Computed properties of AlB4Sb3As2 (R3m)

AlB4Sb3As2 was built from AlB4P3As2 (R3m; itself made from BP by substitution) by replacing P by Sb.

The geometry is from r2SCAN (VASP, 520 eV cutoff) under symmetry constraints. Values from PBEsol (VASP) and the machine-learned potential PET-MAD-S 1.6 follow a separate relaxation.

Computing times, on virtual CPUs of a shared Intel Xeon server
Method | k-points | One run
r2SCAN (VASP) | 9×9×9 | 4.2 min on 2 CPUs
PBEsol (VASP) | 9×9×9 | 4.4 min on 1 CPU
SCAN (VASP) | 9×9×9 | 3.7 min on 6 CPUs
SCAN+rVV10 (VASP) | 9×9×9 | 2.4 min on 6 CPUs
sX-LDA (VASP) | 5×5×5 | 33 min on 16 CPUs
HSE06 (VASP) | 8×8×8 | 42 min on 16 CPUs
PET-MAD-S 1.6 | n/a | under 1 s on 1 CPU
One run is the wall time to compute the 10-atom cell from scratch, at fixed geometry with those k-points, plus any analysis of its bands, orbitals and charges, which differs between methods. HSE06 (VASP) takes its exact exchange from every second k-point along each axis.

The density of states is a broadened average over interpolated bands, and can be 20% or more from the value at the Fermi level itself.

The crystal is trigonal (R3m). Its primitive cell in fractional coordinates:
a, b, c = 3.674, 3.674, 15.709 Å; α, β, γ = 96.72°, 96.72°, 60°
B 0.595 0.595 0.785
B 0.1962 0.1962 0.5886
B 0.8048 0.8048 0.4143
B 0.4062 0.4062 0.2185
Al 0.9947 0.9947 0.984
Sb 0.546 0.546 0.6381
Sb 0.7558 0.7558 0.2674
Sb 0.3574 0.3574 0.0721
As 0.9422 0.9422 0.8265
As 0.1519 0.1519 0.4557

Formation energy (eV/atom): r2SCAN gives 0.284, PBEsol gives 0.336, PET-MAD-S 1.6 gives 0.245
Volume per atom (Å³): r2SCAN gives 18.20, PBEsol gives 17.69, PET-MAD-S 1.6 gives 18.00
Bulk modulus (GPa): PET-MAD-S 1.6 gives 92
Density of states at E_F (states/eV per atom): r2SCAN gives 0.16, PBEsol gives 0.29

It has no band gap in r2SCAN. It has none in HSE06 either.

At 0 K, PET-MAD-S 1.6 finds no imaginary vibration in a supercell of 40 atoms. In r2SCAN it is unstable against its elements.